Crystal record: In2Ga3Al3N8 (R3m)

The starting structure is that of AlN (Fm-3m), with 1/4 of the Al replaced by In and 3/8 of the Al replaced by Ga in one ordered arrangement.

Method
Our DFT code relaxed the cell in r2SCAN, with our DFT code's soft PAW datasets, plane waves to 500 eV, Gaussian smearing of 0.02 eV. A copy was also relaxed with PBEsol (our DFT code) and the machine-learned potential SevenNet-l3i5.

Computing times, on virtual CPUs of a shared AMD EPYC server
Method | k-points | One run
r2SCAN (our DFT code) | 10×10×10 | 3.7 min on 1 CPU
r2SCAN (VASP) | 10×10×10 | not given
PBEsol (our DFT code) | 10×10×10 | 2.3 min on 1 CPU
TPSS (VASP) | 10×10×10 | not given
TM (VASP) | 10×10×10 | not given
CAM-B3LYP (VASP) | 5×5×5 | not given
HSE06 (VASP) | 4×4×4 | not given
SevenNet-l3i5 | n/a | under 1 s on 1 CPU
One run is the wall time to compute the 16-atom cell from scratch, at fixed geometry with those k-points, plus any analysis of its bands, orbitals and charges, which differs between methods. Semilocal runs correct the energies, forces and stresses of HSE06 (VASP) for a coarse k-mesh, and a single run's time leaves them out.

Structure
The crystal is trigonal (R3m). Its primitive cell in POSCAR format:
In2Ga3Al3N8
1.0
3.0124 0 0
-1.5062 -2.6088 0
0 1.7392 -19.8513
N Al Ga In
8 3 3 2
Direct
0.0018 0.0036 0.0054
0.6282 0.2565 0.8847
0.2463 0.4925 0.7388
0.8749 0.7498 0.6246
0.5035 0.007 0.5105
0.1215 0.243 0.3646
0.7477 0.4953 0.243
0.3762 0.7524 0.1285
0.561 0.122 0.683
0.1887 0.3775 0.5662
0.0619 0.1238 0.1858
0.3147 0.6294 0.9441
0.435 0.8701 0.3051
0.6888 0.3777 0.0665
0.9374 0.8747 0.8121
0.8124 0.6248 0.4371

Al has 6 N at 2.06 to 2.09 Å; In has 6 N at 2.26 to 2.27 Å; Ga has 6 N at 2.10 to 2.13 Å.

Properties
Method | Formation energy (eV/atom) | Bulk modulus (GPa) | Shear modulus (GPa)
r2SCAN | −0.496 | n/a | n/a
PBEsol | −0.440 | 226 | 145
SevenNet-l3i5 | −0.305 | 222 | 92

Stability
At 0 K, PBEsol finds no imaginary vibration at the zone centre.